Relaxed structures: Co4Cu3

In Co4Cu3, every Cu atom was replaced by Mn, Pd or Ag. Each began in the structure of Co4Cu3, and the atoms and the lattice relaxed within its symmetry.

Co4Cu3 (R-3m), spin-polarized, relaxed in PBEsol:
{"group": "R-3m", "cell": {"a": 2.471, "c": 42.856}, "sites": [["Co", "6c", 0, 0, 0.0732], ["Co", "6c", 0, 0, 0.2155], ["Cu", "3b", 0, 0, 0.5], ["Cu", "6c", 0, 0, 0.3577]]}

Co4Mn3 (R-3m), relaxed in PBEsol:
{"group": "R-3m", "cell": {"a": 2.42, "c": 41.653}, "sites": [["Co", "6c", 0, 0, 0.0712], ["Co", "6c", 0, 0, 0.2136], ["Mn", "3b", 0, 0, 0.5], ["Mn", "6c", 0, 0, 0.3573]]}

Co4Mn3 (R-3m), relaxed in r2SCAN:
{"group": "R-3m", "cell": {"a": 2.424, "c": 41.798}, "sites": [["Co", "6c", 0, 0, 0.0713], ["Co", "6c", 0, 0, 0.2136], ["Mn", "3b", 0, 0, 0.5], ["Mn", "6c", 0, 0, 0.3573]]}

Co4Pd3 (R-3m), spin-polarized, relaxed in r2SCAN:
{"group": "R-3m", "cell": {"a": 2.645, "c": 44.178}, "sites": [["Co", "6c", 0, 0, 0.0752], ["Co", "6c", 0, 0, 0.2157], ["Pd", "3b", 0, 0, 0.5], ["Pd", "6c", 0, 0, 0.3603]]}

Co4Ag3 (R-3m), held on the lattice of Co4Cu3, spin-polarized, relaxed in PBEsol:
{"group": "R-3m", "cell": {"a": 2.471, "c": 42.856}, "sites": [["Ag", "3b", 0, 0, 0.5], ["Ag", "6c", 0, 0, 0.3603], ["Co", "6c", 0, 0, 0.0763], ["Co", "6c", 0, 0, 0.216]]}

Co4Ag3 (R-3m), held on the lattice of Co4Cu3, spin-polarized, relaxed in r2SCAN:
{"group": "R-3m", "cell": {"a": 2.486, "c": 43.303}, "sites": [["Ag", "3b", 0, 0, 0.5], ["Ag", "6c", 0, 0, 0.3603], ["Co", "6c", 0, 0, 0.0764], ["Co", "6c", 0, 0, 0.216]]}
